Relaxed structures: HfZrCTe

Films of HfZrCTe with (11-20) faces were cut to different thicknesses. Each has the bulk's composition, and bare surfaces. The in-plane lattice was held at the bulk's, and all atoms relaxed.

HfZrCTe (P-3m1), relaxed in PBEsol:
{"group": "P-3m1", "cell": {"a": 3.495, "c": 13.12}, "sites": [["C", "1a", 0, 0, 0], ["C", "1b", 0, 0, 0.5], ["Hf", "2d", "1/3", "2/3", 0.0875], ["Te", "2d", "1/3", "2/3", 0.7526], ["Zr", "2d", "1/3", "2/3", 0.4104]]}

The (11-20) surface of HfZrCTe (P-3m1), 3.5 Å film, relaxed in r2SCAN:
16
Lattice="13.184 0 0 0 6.1333 0 0 0 14.7469" pbc="T T F"
Te 3.225 0.108 5.58
Te 9.959 6.025 5.58
C 0 3.067 6.97
C 6.592 3.067 6.966
Zr 8.107 1.502 7.288
Hf 11.694 1.508 7.324
Hf 1.49 4.626 7.324
Zr 5.077 4.632 7.288
Hf 1.49 1.559 7.423
Hf 11.694 4.574 7.423
Zr 5.077 1.565 7.459
Zr 8.107 4.568 7.459
C 0 0 7.777
C 6.592 0 7.781
Te 9.959 2.959 9.167
Te 3.225 3.175 9.167

The (11-20) surface of HfZrCTe (P-3m1), 3.5 Å film, relaxed in PBEsol:
16
Lattice="13.1195 0 0 0 6.0528 0 0 0 14.7469" pbc="T T F"
Te 3.218 0.189 5.586
Te 9.901 5.864 5.586
C 0 3.026 6.964
C 6.56 3.026 6.966
Zr 8.073 1.462 7.247
Zr 5.046 4.59 7.247
Hf 11.627 1.468 7.276
Hf 1.492 4.585 7.276
Hf 1.492 1.559 7.471
Zr 5.046 1.564 7.5
Zr 8.073 4.489 7.5
Hf 11.627 4.494 7.471
C 0 0 7.783
C 6.56 0 7.781
Te 9.901 2.837 9.161
Te 3.218 3.215 9.161

The (11-20) surface of HfZrCTe (P-3m1), 5.2 Å film, relaxed in r2SCAN:
24
Lattice="13.184 0 0 0 6.1333 0 0 0 16.4938" pbc="T T F"
Te 3.222 0.827 5.91
Te 9.962 5.306 5.91
Zr 7.709 1.173 6.628
Hf 12.101 1.167 6.649
Hf 1.083 4.966 6.649
Zr 5.475 4.96 6.628
C 0 3.067 6.709
C 6.592 3.067 6.708
C 0 0 8.247
C 6.592 0 8.247
Hf 1.28 2.016 8.247
Zr 5.288 2 8.247
Te 9.912 2.037 8.247
Te 3.272 4.096 8.247
Zr 7.896 4.133 8.247
Hf 11.904 4.117 8.247
Hf 12.101 1.167 9.845
C 0 3.067 9.785
C 6.592 3.067 9.786
Hf 1.083 4.966 9.845
Zr 7.709 1.173 9.865
Zr 5.475 4.96 9.865
Te 3.222 0.827 10.584
Te 9.962 5.306 10.584

The (11-20) surface of HfZrCTe (P-3m1), 5.2 Å film, relaxed in PBEsol:
24
Lattice="13.1195 0 0 0 6.0528 0 0 0 16.4938" pbc="T T F"
Te 3.22 0.856 5.995
Te 9.9 5.196 5.995
Zr 7.674 1.142 6.64
Zr 5.446 4.911 6.64
Hf 12.035 1.139 6.66
C 0 3.026 6.714
C 6.56 3.026 6.718
Hf 1.085 4.914 6.66
C 0 0 8.247
C 6.56 0 8.247
Hf 1.281 1.98 8.247
Zr 5.258 1.97 8.247
Te 9.855 1.989 8.247
Te 3.264 4.064 8.247
Zr 7.862 4.082 8.247
Hf 11.838 4.073 8.247
Hf 12.035 1.139 9.834
C 0 3.026 9.779
C 6.56 3.026 9.776
Hf 1.085 4.914 9.834
Zr 7.674 1.142 9.853
Zr 5.446 4.911 9.853
Te 3.22 0.856 10.499
Te 9.9 5.196 10.499

The (11-20) surface of HfZrCTe (P-3m1), 7.0 Å film, relaxed in r2SCAN:
32
Lattice="13.184 0 0 0 6.1333 0 0 0 18.2408" pbc="T T F"
Te 3.226 0.813 5.869
Te 9.958 5.32 5.869
Hf 12.099 1.139 6.635
Zr 7.708 1.16 6.596
Hf 1.085 4.994 6.635
Zr 5.476 4.973 6.596
C 0 3.067 6.73
C 6.592 3.067 6.715
C 0 0 8.244
C 6.592 0 8.215
Te 9.918 2.081 8.174
Te 3.266 4.053 8.174
Hf 1.2 2.027 8.265
Zr 5.373 2.018 8.262
Zr 7.811 4.115 8.262
Hf 11.984 4.106 8.265
Zr 7.811 1.049 9.979
Hf 11.984 1.04 9.976
C 0 3.067 9.997
C 6.592 3.067 10.026
Hf 1.2 5.094 9.976
Zr 5.373 5.085 9.979
Te 3.266 0.986 10.066
Te 9.918 5.147 10.066
C 0 0 11.511
C 6.592 0 11.526
Hf 1.085 1.928 11.605
Zr 5.476 1.907 11.644
Zr 7.708 4.227 11.644
Hf 12.099 4.206 11.605
Te 9.958 2.254 12.372
Te 3.226 3.88 12.372

The (11-20) surface of HfZrCTe (P-3m1), 7.0 Å film, relaxed in PBEsol:
32
Lattice="13.1195 0 0 0 6.0528 0 0 0 18.2408" pbc="T T F"
Te 3.216 0.858 5.995
Te 9.904 5.195 5.995
Zr 7.689 1.141 6.647
Zr 5.431 4.912 6.647
Hf 12.022 1.122 6.679
C 0 3.026 6.737
C 6.56 3.026 6.724
Hf 1.098 4.93 6.679
C 6.56 0 8.232
Te 9.863 2.049 8.198
Te 3.256 4.004 8.198
C 0 0 8.257
Hf 1.205 1.992 8.266
Zr 5.338 1.987 8.265
Zr 7.781 4.066 8.265
Hf 11.914 4.061 8.266
Te 3.256 0.977 10.043
Zr 7.781 1.04 9.976
Hf 11.914 1.035 9.975
C 0 3.026 9.984
C 6.56 3.026 10.008
Hf 1.205 5.018 9.975
Zr 5.338 5.013 9.976
Te 9.863 5.075 10.043
C 0 0 11.504
C 6.56 0 11.517
Hf 1.098 1.904 11.562
Zr 5.431 1.885 11.594
Hf 12.022 4.149 11.562
Zr 7.689 4.168 11.594
Te 9.904 2.169 12.245
Te 3.216 3.884 12.245

The (11-20) surface of HfZrCTe (P-3m1), 8.7 Å film, relaxed in r2SCAN:
40
Lattice="13.184 0 0 0 6.1333 0 0 0 19.9877" pbc="T T F"
Te 3.217 0.823 5.862
Te 9.967 5.31 5.862
Zr 7.708 1.143 6.598
Hf 12.109 1.116 6.635
Hf 1.075 5.017 6.635
Zr 5.476 4.991 6.598
C 6.592 3.067 6.73
C 0 3.067 6.769
Te 9.919 2.066 8.145
Te 3.265 4.068 8.145
C 0 0 8.247
C 6.592 0 8.207
Zr 5.361 2.021 8.24
Zr 7.823 4.113 8.24
Hf 1.211 2.037 8.265
Hf 11.973 4.096 8.265
Te 3.26 0.959 9.994
Zr 7.756 1.026 9.994
Hf 12.038 1.028 9.994
C 0 3.067 9.994
C 6.592 3.067 9.994
Hf 1.146 5.105 9.994
Zr 5.428 5.107 9.994
Te 9.924 5.174 9.994
C 0 0 11.741
Hf 1.211 2.037 11.723
Zr 5.361 2.021 11.747
Zr 7.823 4.113 11.747
Hf 11.973 4.096 11.723
C 6.592 0 11.781
Te 9.919 2.066 11.842
Te 3.265 4.068 11.842
C 0 3.067 13.219
C 6.592 3.067 13.257
Zr 7.708 1.143 13.389
Hf 12.109 1.116 13.352
Hf 1.075 5.017 13.352
Zr 5.476 4.991 13.389
Te 3.217 0.823 14.126
Te 9.967 5.31 14.126

The (11-20) surface of HfZrCTe (P-3m1), 8.7 Å film, relaxed in PBEsol:
40
Lattice="13.1195 0 0 0 6.0528 0 0 0 19.9877" pbc="T T F"
Te 3.214 0.854 5.98
Te 9.906 5.199 5.98
Zr 7.685 1.126 6.655
Hf 12.034 1.103 6.683
Zr 5.435 4.927 6.655
Hf 1.085 4.95 6.683
C 0 3.026 6.778
C 6.56 3.026 6.751
C 6.56 0 8.236
Te 9.864 2.034 8.184
Te 3.256 4.019 8.184
C 0 0 8.274
Hf 1.213 2.003 8.277
Zr 5.328 1.991 8.259
Zr 7.792 4.062 8.259
Hf 11.906 4.05 8.277
Te 3.249 0.949 9.994
Zr 7.724 1.017 9.994
Hf 11.973 1.02 9.994
C 0 3.026 9.994
C 6.56 3.026 9.994
Hf 1.147 5.033 9.994
Zr 5.396 5.036 9.994
Te 9.87 5.103 9.994
C 0 0 11.714
Hf 1.213 2.003 11.71
Zr 5.328 1.991 11.729
Zr 7.792 4.062 11.729
Hf 11.906 4.05 11.71
C 6.56 0 11.751
Te 9.864 2.034 11.804
Te 3.256 4.019 11.804
C 0 3.026 13.21
C 6.56 3.026 13.237
Zr 7.685 1.126 13.332
Hf 12.034 1.103 13.304
Zr 5.435 4.927 13.332
Hf 1.085 4.95 13.304
Te 3.214 0.854 14.008
Te 9.906 5.199 14.008
